Relaxed structures: CoCuAl

In CoCuAl, every Co atom was replaced by Ru or Pt. Each began in the structure of CoCuAl, and the atoms and the lattice relaxed within its symmetry.

RuCuAl (Imma), held on the lattice of CoCuAl, relaxed in PBEsol (VASP):
{"group": "Imma", "cell": {"a": 4.593, "b": 4.707, "c": 6.768}, "sites": [["Al", "4e", 0, 0.25, 0.8691], ["Cu", "4c", 0.25, 0.25, 0.25], ["Ru", "4b", 0, 0, 0.5]]}
